Relaxed structures: YAlTe2

In YAlTe2, every Al atom was replaced by Ga or In. Each began in the structure of YAlTe2, and the atoms and the lattice relaxed within its symmetry.

YAlTe2 (Pm), relaxed in LDA (VASP):
{"group": "Pm", "cell": {"a": 4.137, "b": 4.228, "c": 6.075, "beta": 109.91}, "sites": [["Al", "1b", 0.2018, 0.5, 0.3782], ["Te", "1a", 0.7214, 0, 0.411], ["Te", "1b", 0.4381, 0.5, 0.8427], ["Y", "1a", 0.0151, 0, 0.9968]]}

YAlTe2 (Pm), relaxed in r2SCAN (VASP) (doubtful: this method may have relaxed the cell to another structure than the given one):
{"group": "Pm", "cell": {"a": 4.286, "b": 4.266, "c": 6.249, "beta": 109.75}, "sites": [["Al", "1b", 0.2629, 0.5, 0.3847], ["Te", "1a", 0.7064, 0, 0.4059], ["Te", "1b", 0.413, 0.5, 0.8365], ["Y", "1a", 0.9941, 0, 0.0016]]}

YAlTe2 (Pm), relaxed in MS-PBEl (VASP) (doubtful: this method may have relaxed the cell to another structure than the given one):
{"group": "Pm", "cell": {"a": 4.278, "b": 4.267, "c": 6.23, "beta": 109.78}, "sites": [["Al", "1b", 0.2607, 0.5, 0.3828], ["Te", "1a", 0.7099, 0, 0.4087], ["Te", "1b", 0.4125, 0.5, 0.8368], ["Y", "1a", 0.9933, 0, 0.0003]]}

YAlTe2 (Pm), relaxed in HSE06 (VASP):
{"group": "Pm", "cell": {"a": 4.216, "b": 4.268, "c": 6.208, "beta": 109.83}, "sites": [["Al", "1b", 0.181, 0.5, 0.3834], ["Te", "1a", 0.687, 0, 0.4067], ["Te", "1b", 0.4017, 0.5, 0.8385], ["Y", "1a", 0.9825, 0, 0.0001]]}

YGaTe2 (started in Amm2), relaxed in LDA (VASP):
{"group": "Pm", "cell": {"a": 4.163, "b": 4.259, "c": 5.995, "beta": 110.31}, "sites": [["Ga", "1b", 0.2003, 0.5, 0.371], ["Te", "1a", 0.7231, 0, 0.4149], ["Te", "1b", 0.4376, 0.5, 0.8437], ["Y", "1a", 0.0154, 0, 0.9991]]}

YGaTe2 (Amm2), relaxed in HSE06 (VASP):
{"group": "Amm2", "cell": {"a": 4.349, "b": 4.238, "c": 11.483}, "sites": [["Ga", "2b", 0.5, 0, 0.7963], ["Te", "2a", 0, 0, 0.2794], ["Te", "2b", 0.5, 0, 0.5631], ["Y", "2a", 0, 0, 0.9847]]}

YInTe2 (started in Amm2), relaxed in LDA (VASP):
{"group": "Pm", "cell": {"a": 4.207, "b": 4.445, "c": 6.146, "beta": 110.02}, "sites": [["In", "1b", 0.2001, 0.5, 0.3688], ["Te", "1a", 0.7214, 0, 0.4117], ["Te", "1b", 0.4436, 0.5, 0.8564], ["Y", "1a", 0.0113, 0, 0.9917]]}

YInTe2 (started in Amm2), relaxed in r2SCAN (VASP):
{"group": "Pm", "cell": {"a": 4.319, "b": 4.523, "c": 6.339, "beta": 109.92}, "sites": [["In", "1b", 0.203, 0.5, 0.3747], ["Te", "1a", 0.7182, 0, 0.4053], ["Te", "1b", 0.4419, 0.5, 0.853], ["Y", "1a", 0.0133, 0, 0.9957]]}

YInTe2 (Amm2), relaxed in HSE06 (VASP):
{"group": "Amm2", "cell": {"a": 4.51, "b": 4.301, "c": 11.819}, "sites": [["In", "2b", 0.5, 0, 0.1718], ["Te", "2a", 0, 0, 0.6877], ["Te", "2b", 0.5, 0, 0.4117], ["Y", "2a", 0, 0, 0.9811]]}

YInTe2 (Pm), held on the lattice of YAlTe2, relaxed in PBEsol (Quantum ESPRESSO):
{"group": "Pm", "cell": {"a": 4.161, "b": 4.254, "c": 6.125, "beta": 109.87}, "sites": [["In", "1b", 0.1997, 0.5, 0.3681], ["Te", "1a", 0.7241, 0, 0.417], ["Te", "1b", 0.4423, 0.5, 0.8537], ["Y", "1a", 0.0104, 0, 0.9898]]}

YInTe2 (started in Pm), held on the lattice of YAlTe2, relaxed in LDA (VASP):
{"group": "Amm2", "cell": {"a": 4.228, "b": 4.138, "c": 11.421}, "sites": [["In", "2b", 0.5, 0, 0.801], ["Te", "2a", 0, 0, 0.2755], ["Te", "2b", 0.5, 0, 0.5576], ["Y", "2a", 0, 0, 0.9896]]}

YInTe2 (Pm), held on the lattice of YAlTe2, relaxed in HSE06 (VASP):
{"group": "Pm", "cell": {"a": 4.213, "b": 4.268, "c": 6.211, "beta": 109.81}, "sites": [["In", "1b", 0.171, 0.5, 0.3727], ["Te", "1a", 0.6912, 0, 0.413], ["Te", "1b", 0.4101, 0.5, 0.8518], ["Y", "1a", 0.98, 0, 0.9912]]}
